Relaxed structures: Eu2O2Se

A uniaxial stress strained Eu2O2Se along [11-20]. Positive strain is tensile. The atoms and the rest of the lattice relaxed, so that the only stress is the imposed one.

Eu2O2Se (P-3m1), +1.5% uniaxial strain along [11-20], spin-polarized, relaxed in PBEsol (VASP):
{"group": "C2/m", "cell": {"a": 6.658, "b": 3.928, "c": 6.915, "beta": 90.17}, "sites": [["Eu", "4i", 0.1666, 0.5, 0.2922], ["O", "4i", 0.1686, 0.5, 0.6277], ["Se", "2a", 0, 0, 0]]}

Eu2O2Se (P-3m1), +3% uniaxial strain along [11-20], spin-polarized, relaxed in PBEsol (VASP):
{"group": "C2/m", "cell": {"a": 6.614, "b": 3.986, "c": 6.894, "beta": 90.33}, "sites": [["Eu", "4i", 0.1664, 0.5, 0.2924], ["O", "4i", 0.1706, 0.5, 0.628], ["Se", "2a", 0, 0, 0]]}

Eu2O2Se (P-3m1), +4.5% uniaxial strain along [11-20], spin-polarized, relaxed in PBEsol (VASP):
{"group": "C2/m", "cell": {"a": 6.57, "b": 4.044, "c": 6.878, "beta": 90.5}, "sites": [["Eu", "4i", 0.1663, 0.5, 0.2927], ["O", "4i", 0.1725, 0.5, 0.6281], ["Se", "2a", 0, 0, 0]]}

Eu2O2Se (P-3m1), +4.5% uniaxial strain along [11-20], other dimensions held, spin-polarized, relaxed in PBEsol (VASP):
{"group": "C2/m", "cell": {"a": 6.703, "b": 4.044, "c": 6.938, "beta": 90.0}, "sites": [["Eu", "4i", 0.1668, 0.5, 0.7054], ["O", "4i", 0.17, 0.5, 0.3726], ["Se", "2a", 0, 0, 0]]}
